Relaxed structures: CrTaO4

Films of CrTaO4 with (110) faces were cut to different thicknesses. Each has the bulk's composition, and bare surfaces. Indices refer to the conventional cell of the ordered crystal (I41md). On the tetragonal axes of the simpler crystal in which Cr and Ta aren't told apart, (110) is of the type {100}. The in-plane lattice was held at the bulk's, and all atoms relaxed.

CrTaO4 (I41md), spin-polarized, relaxed in r2SCAN:
{"group": "I4_1md", "cell": {"a": 6.581, "c": 6.02}, "sites": [["Cr", "4a", 0, 0, 0.2504], ["O", "8b", 0, 0.3014, 0.2449], ["O", "8b", 0, 0.3042, 0.7495], ["Ta", "4a", 0, 0, 0.7608]]}

The (110) surface of CrTaO4 (I41md), 4.6 Å film, spin-polarized, relaxed in r2SCAN:
12
Lattice="5.5423 0.0203 0 -2.2916 5.0464 0 0 0 17.1909" pbc="T T F"
O 4.959 0.392 6.482
O 0.88 2.967 6.486
Ta 2.183 3.897 7.405
Cr 0.729 1.348 7.527
O 2.53 2.051 8.188
O -1.529 4.546 8.327
O 1.242 4.556 8.864
O -0.241 2.041 9.003
Cr 3.5 1.358 9.664
Ta -0.589 3.887 9.786
O 2.188 0.381 10.709
O 3.652 2.977 10.705

The (110) surface of CrTaO4 (I41md), 4.6 Å film, spin-polarized, relaxed in PBEsol:
12
Lattice="5.5209 0 0 -2.3012 5.0185 0 0 0 17.1909" pbc="T T F"
O 4.969 0.373 6.468
O 0.865 2.92 6.467
Ta 2.157 3.86 7.402
Cr 0.715 1.343 7.534
O 2.509 2.027 8.194
O -1.556 4.532 8.344
O 1.204 4.532 8.847
O -0.251 2.027 8.997
Cr 3.476 1.343 9.657
Ta -0.603 3.86 9.789
O 2.209 0.373 10.723
O 3.625 2.92 10.724

The (110) surface of CrTaO4 (I41md), 7.0 Å film, spin-polarized, relaxed in r2SCAN:
18
Lattice="5.5423 0.0203 0 -2.2916 5.0464 0 0 0 19.5143" pbc="T T F"
O 5.041 0.33 6.47
O 1.026 2.92 6.49
Cr 0.852 1.259 7.481
Ta 2.282 3.868 7.454
O 2.569 2.017 8.244
O -1.394 4.479 8.283
O -0.276 1.974 8.871
O 1.264 4.556 8.895
Cr 3.589 1.285 9.757
Ta -0.416 3.66 9.757
O 1.99 0.515 10.619
O 3.535 3.106 10.643
O 0.735 3.113 11.232
O 4.68 0.663 11.271
Cr 2.415 3.832 12.033
Ta 0.94 1.154 12.061
O 2.116 2.207 13.044
O -1.69 4.662 13.025

The (110) surface of CrTaO4 (I41md), 9.3 Å film, spin-polarized, relaxed in r2SCAN:
24
Lattice="5.5423 0.0203 0 -2.2916 5.0464 0 0 0 21.8377" pbc="T T F"
O 5.004 0.365 6.458
O 0.979 2.935 6.465
Ta 2.232 3.897 7.423
Cr 0.786 1.304 7.494
O 2.515 2.057 8.236
O -1.471 4.501 8.305
O 1.207 4.594 8.841
O -0.316 2.046 8.875
Cr 3.53 1.32 9.701
Ta -0.476 3.769 9.784
O 1.956 0.537 10.618
O 3.559 3.075 10.673
O 4.704 0.552 11.164
O 0.811 3.061 11.22
Ta 0.67 1.246 12.054
Cr 2.384 3.843 12.137
O 2.352 2.071 12.997
O -1.462 4.569 12.963
O -0.325 1.978 13.533
O 1.369 4.58 13.601
Cr -0.36 3.827 14.344
Ta 3.377 1.374 14.415
O 2.125 0.412 15.373
O 3.858 2.888 15.38
